Ag2ZnSnS4 (Ama2)

Ag2ZnSnS4 was built from Ag2ZnSnS4 (I-42m) by rearranging the Zn and Ag atoms into a pattern of space group Ama2.

How was it computed?
We optimised the atoms and lattice with plane-wave PBEsol in VASP, keeping the symmetry. We then ran the hybrid HSE06 (VASP) on the result. For comparison we relaxed it with the machine-learned potential MACE-MPA-0.

Computing times, on virtual CPUs of a shared Intel Xeon server
Method | k-points | One run
PBEsol (VASP) | 4×4×3 | not given
r2SCAN (GPAW) | 4×4×3 | 10 min on 8 CPUs
r2SCAN50 (VASP) | 2×2×2 | not given
HSE06 (VASP) | 2×2×2 | not given
MACE-MPA-0 | n/a | under 1 s on 1 CPU
One run is the wall time to compute the 16-atom cell from scratch, at fixed geometry with those k-points, plus any analysis of its bands, orbitals and charges, which differs between methods.

The formation energy's elemental references include the S8 molecule.

Where are the atoms?
data_Ag2ZnSnS4
_symmetry_space_group_name_H-M 'Ama2'
_symmetry_Int_Tables_number 40
_cell_length_a 8.019
_cell_length_b 8.083
_cell_length_c 11.032
_cell_angle_alpha 90
_cell_angle_beta 90
_cell_angle_gamma 90
loop_
_atom_site_label
_atom_site_fract_x
_atom_site_fract_y
_atom_site_fract_z
S1 0.006 0.2621 0.1192
S2 0.25 0.0176 0.3794
S3 0.25 0.0089 0.8769
Ag1 0.75 0.237 0.2493
Zn1 0 0 0.5004
Ag2 0 0 0.0056
Sn1 0.25 0.2735 0.2501

What does the calculation predict?
Band gap (eV): PBEsol gives 0.04, HSE06 gives 1.07
Formation energy (eV/atom): PBEsol gives −0.370, MACE-MPA-0 gives −0.373
Volume per atom (Å³): PBEsol gives 22.34, MACE-MPA-0 gives 23.65
Bulk modulus (GPa): MACE-MPA-0 gives 51

The PBEsol gap is so narrow that the bands may be crossed or inverted. r2SCAN50 typically makes a semiconductor's gap 2.2 eV too wide. The hybrid r2SCAN50 in the program VASP disagrees on the band gap, giving 3.63 eV.

What has been measured?
A sample of this composition has been made, with a cell that fits I-4 (Mangelis et al., 2019).

What is known of its stability?
At 0 K, MACE-MPA-0 finds no imaginary vibration in a supercell of 64 atoms. In PBEsol another ordering, of space group C2, lies 27 meV/atom lower.